Relaxed structures: ZrSn4S7Se3

In ZrSn4S7Se3, one Se atom in 9 (site 1 of 3) was replaced by P, As or I. All runs used one cell of 45 atoms, in which the atoms and the lattice relaxed.

ZrSn4S7Se3 (P3m1), relaxed in r2SCAN+D3(BJ):
{"group": "P3m1", "cell": {"a": 3.706, "c": 30.062}, "sites": [["S", "1b", "1/3", "2/3", 0.1449], ["S", "1b", "1/3", "2/3", 0.7536], ["S", "1b", "1/3", "2/3", 0.9495], ["S", "1c", "2/3", "1/3", 0.0456], ["S", "1c", "2/3", "1/3", 0.4505], ["S", "1c", "2/3", "1/3", 0.6544], ["S", "1c", "2/3", "1/3", 0.8498], ["Se", "1b", "1/3", "2/3", 0.3498], ["Se", "1b", "1/3", "2/3", 0.5527], ["Se", "1c", "2/3", "1/3", 0.2467], ["Sn", "1a", 0, 0, 0.1933], ["Sn", "1a", 0, 0, 0.6061], ["Sn", "1a", 0, 0, 0.8017], ["Sn", "1a", 0, 0, 0.9975], ["Zr", "1a", 0, 0, 0.404]]}

ZrSn4S7Se3 (P3m1), relaxed in rVV10:
{"group": "P3m1", "cell": {"a": 3.782, "c": 29.603}, "sites": [["S", "1b", "1/3", "2/3", 0.0527], ["S", "1b", "1/3", "2/3", 0.2476], ["S", "1b", "1/3", "2/3", 0.8585], ["S", "1c", "2/3", "1/3", 0.1479], ["S", "1c", "2/3", "1/3", 0.3421], ["S", "1c", "2/3", "1/3", 0.5489], ["S", "1c", "2/3", "1/3", 0.953], ["Se", "1b", "1/3", "2/3", 0.4479], ["Se", "1b", "1/3", "2/3", 0.6515], ["Se", "1c", "2/3", "1/3", 0.7527], ["Sn", "1a", 0, 0, 0.0029], ["Sn", "1a", 0, 0, 0.1978], ["Sn", "1a", 0, 0, 0.3923], ["Sn", "1a", 0, 0, 0.8083], ["Zr", "1a", 0, 0, 0.5959]]}

P substituting for Se (site 1 of 3) in ZrSn4S7Se3 (P3m1), 1 in 9, spin-polarized, relaxed in r2SCAN+D3(BJ):
{"group": "P31m", "cell": {"a": 6.397, "c": 30.161}, "sites": [["P", "1a", 0, 0, 0.2459], ["S", "1a", 0, 0, 0.0457], ["S", "1a", 0, 0, 0.4508], ["S", "1a", 0, 0, 0.6541], ["S", "1a", 0, 0, 0.8496], ["S", "2b", "1/3", "2/3", 0.0455], ["S", "2b", "1/3", "2/3", 0.4508], ["S", "2b", "1/3", "2/3", 0.6541], ["S", "2b", "1/3", "2/3", 0.8496], ["S", "3c", 0, 0.3331, 0.9494], ["S", "3c", 0, 0.3333, 0.7534], ["S", "3c", 0, 0.3434, 0.1446], ["Se", "2b", "1/3", "2/3", 0.2485], ["Se", "3c", 0, 0.333, 0.35], ["Se", "3c", 0, 0.3333, 0.5525], ["Sn", "3c", 0, 0.6666, 0.9975], ["Sn", "3c", 0, 0.6667, 0.6058], ["Sn", "3c", 0, 0.6667, 0.8015], ["Sn", "3c", 0, 0.6753, 0.1933], ["Zr", "3c", 0, 0.6666, 0.4042]]}

P substituting for Se (site 1 of 3) in ZrSn4S7Se3 (P3m1), 1 in 9, spin-polarized, relaxed in rVV10:
{"group": "P31m", "cell": {"a": 6.528, "c": 29.713}, "sites": [["P", "1a", 0, 0, 0.7541], ["S", "1a", 0, 0, 0.148], ["S", "1a", 0, 0, 0.3425], ["S", "1a", 0, 0, 0.5487], ["S", "1a", 0, 0, 0.9528], ["S", "2b", "1/3", "2/3", 0.148], ["S", "2b", "1/3", "2/3", 0.3425], ["S", "2b", "1/3", "2/3", 0.5487], ["S", "2b", "1/3", "2/3", 0.9531], ["S", "3c", 0, 0.656, 0.8588], ["S", "3c", 0, 0.6666, 0.2477], ["S", "3c", 0, 0.6671, 0.0527], ["Se", "2b", "1/3", "2/3", 0.7505], ["Se", "3c", 0, 0.6667, 0.4481], ["Se", "3c", 0, 0.6672, 0.6514], ["Sn", "3c", 0, 0.3245, 0.8084], ["Sn", "3c", 0, 0.3333, 0.1978], ["Sn", "3c", 0, "1/3", 0.3926], ["Sn", "3c", 0, 0.3334, 0.0029], ["Zr", "3c", 0, 0.3334, 0.5957]]}

As substituting for Se (site 1 of 3) in ZrSn4S7Se3 (P3m1), 1 in 9, spin-polarized, relaxed in r2SCAN+D3(BJ):
{"group": "P31m", "cell": {"a": 6.404, "c": 30.18}, "sites": [["As", "1a", 0, 0, 0.7508], ["S", "1a", 0, 0, 0.1507], ["S", "1a", 0, 0, 0.346], ["S", "1a", 0, 0, 0.5488], ["S", "1a", 0, 0, 0.9545], ["S", "2b", "1/3", "2/3", 0.1507], ["S", "2b", "1/3", "2/3", 0.346], ["S", "2b", "1/3", "2/3", 0.5488], ["S", "2b", "1/3", "2/3", 0.9547], ["S", "3c", 0, 0.6576, 0.8559], ["S", "3c", 0, 0.6667, 0.2467], ["S", "3c", 0, 0.667, 0.0507], ["Se", "2b", "1/3", "2/3", 0.7519], ["Se", "3c", 0, 0.6667, 0.4475], ["Se", "3c", 0, 0.6669, 0.6494], ["Sn", "3c", 0, 0.3278, 0.8074], ["Sn", "3c", 0, 0.3333, 0.1987], ["Sn", "3c", 0, 0.3333, 0.3942], ["Sn", "3c", 0, 0.3334, 0.0027], ["Zr", "3c", 0, 0.3333, 0.5953]]}

As substituting for Se (site 1 of 3) in ZrSn4S7Se3 (P3m1), 1 in 9, spin-polarized, relaxed in rVV10:
{"group": "P31m", "cell": {"a": 6.535, "c": 29.763}, "sites": [["As", "1a", 0, 0, 0.7507], ["S", "1a", 0, 0, 0.1483], ["S", "1a", 0, 0, 0.3421], ["S", "1a", 0, 0, 0.5479], ["S", "1a", 0, 0, 0.9536], ["S", "2b", "1/3", "2/3", 0.1483], ["S", "2b", "1/3", "2/3", 0.3421], ["S", "2b", "1/3", "2/3", 0.5479], ["S", "2b", "1/3", "2/3", 0.954], ["S", "3c", 0, 0.6569, 0.8598], ["S", "3c", 0, 0.6666, 0.2477], ["S", "3c", 0, 0.6672, 0.0533], ["Se", "2b", "1/3", "2/3", 0.7514], ["Se", "3c", 0, 0.6667, 0.4475], ["Se", "3c", 0, 0.667, 0.6503], ["Sn", "3c", 0, 0.3282, 0.8096], ["Sn", "3c", 0, 0.3333, 0.198], ["Sn", "3c", 0, 0.3333, 0.3921], ["Sn", "3c", 0, 0.3334, 0.0036], ["Zr", "3c", 0, 0.3333, 0.5948]]}

I substituting for Se (site 1 of 3) in ZrSn4S7Se3 (P3m1), 1 in 9, spin-polarized, relaxed in r2SCAN+D3(BJ):
{"group": "P31m", "cell": {"a": 6.439, "c": 30.365}, "sites": [["I", "1a", 0, 0, 0.7448], ["S", "1a", 0, 0, 0.1511], ["S", "1a", 0, 0, 0.3443], ["S", "1a", 0, 0, 0.5457], ["S", "1a", 0, 0, 0.9579], ["S", "2b", "1/3", "2/3", 0.1511], ["S", "2b", "1/3", "2/3", 0.3443], ["S", "2b", "1/3", "2/3", 0.5457], ["S", "2b", "1/3", "2/3", 0.9578], ["S", "3c", 0, 0.6665, 0.0529], ["S", "3c", 0, 0.6667, 0.246], ["S", "3c", 0, 0.6746, 0.859], ["Se", "2b", "1/3", "2/3", 0.7574], ["Se", "3c", 0, 0.6655, 0.6452], ["Se", "3c", 0, 0.6667, 0.4448], ["Sn", "3c", 0, 0.3333, 0.3921], ["Sn", "3c", 0, 0.3333, 0.1987], ["Sn", "3c", 0, 0.3334, 0.0055], ["Sn", "3c", 0, 0.3475, 0.8122], ["Zr", "3c", 0, 0.3332, 0.5916]]}

I substituting for Se (site 1 of 3) in ZrSn4S7Se3 (P3m1), 1 in 9, spin-polarized, relaxed in rVV10:
{"group": "P31m", "cell": {"a": 6.569, "c": 29.95}, "sites": [["I", "1a", 0, 0, 0.256], ["S", "1a", 0, 0, 0.0428], ["S", "1a", 0, 0, 0.4554], ["S", "1a", 0, 0, 0.6595], ["S", "1a", 0, 0, 0.851], ["S", "2b", "1/3", "2/3", 0.0433], ["S", "2b", "1/3", "2/3", 0.4555], ["S", "2b", "1/3", "2/3", 0.6595], ["S", "2b", "1/3", "2/3", 0.851], ["S", "3c", 0, 0.3225, 0.137], ["S", "3c", 0, 0.3333, 0.7526], ["S", "3c", 0, 0.3336, 0.9446], ["Se", "2b", "1/3", "2/3", 0.2429], ["Se", "3c", 0, 0.3333, 0.5551], ["Se", "3c", 0, 0.335, 0.3543], ["Sn", "3c", 0, 0.651, 0.1854], ["Sn", "3c", 0, 0.6666, 0.9937], ["Sn", "3c", 0, 0.6667, 0.8017], ["Sn", "3c", 0, 0.6667, 0.61], ["Zr", "3c", 0, 0.6669, 0.4092]]}
